Relaxed structures: MnPd7

In MnPd7, every Pd atom was replaced by Ni or Pt. Each began in the structure of MnPd7, and the atoms and the lattice relaxed within its symmetry.

MnPd7 (R-3m), spin-polarized, relaxed in PBEsol:
{"group": "R-3m", "cell": {"a": 5.476, "c": 13.357}, "sites": [["Mn", "3a", 0, 0, 0], ["Pd", "3b", 0, 0, 0.5], ["Pd", "9d", 0, 0.5, 0.5], ["Pd", "9e", 0, 0.5, 0]]}

MnPd7 (R-3m), spin-polarized, relaxed in r2SCAN (doubtful):
{"group": "R-3m", "cell": {"a": 5.53, "c": 27.006}, "sites": [["Mn", "3a", 0, 0, 0], ["Mn", "3b", 0, 0, 0.5], ["Pd", "6c", 0, 0, 0.25], ["Pd", "9d", 0, 0.5, 0.5], ["Pd", "9e", 0, 0.5, 0], ["Pd", "18h", 0.0001, 0.5001, 0.2499]]}

MnPt7 (R-3m), spin-polarized, relaxed in r2SCAN:
{"group": "R-3m", "cell": {"a": 5.556, "c": 13.618}, "sites": [["Mn", "3a", 0, 0, 0], ["Pt", "3b", 0, 0, 0.5], ["Pt", "9d", 0, 0.5, 0.5], ["Pt", "9e", 0, 0.5, 0]]}

MnNi7 (R-3m), held on the lattice of MnPd7, spin-polarized, relaxed in PBEsol:
{"group": "R-3m", "cell": {"a": 5.476, "c": 26.713}, "sites": [["Mn", "3a", 0, 0, 0], ["Mn", "3b", 0, 0, 0.5], ["Ni", "6c", 0, 0, 0.25], ["Ni", "9d", 0, 0.5, 0.5], ["Ni", "9e", 0, 0.5, 0], ["Ni", "18h", 0.0033, 0.5016, 0.7486]]}

MnNi7 (R-3m), held on the lattice of MnPd7, spin-polarized, relaxed in r2SCAN:
{"group": "R-3m", "cell": {"a": 5.53, "c": 27.006}, "sites": [["Mn", "3a", 0, 0, 0], ["Mn", "3b", 0, 0, 0.5], ["Ni", "6c", 0, 0, 0.2501], ["Ni", "9d", 0, 0.5, 0.5], ["Ni", "9e", 0, 0.5, 0], ["Ni", "18h", 0.0027, 0.5014, 0.7482]]}
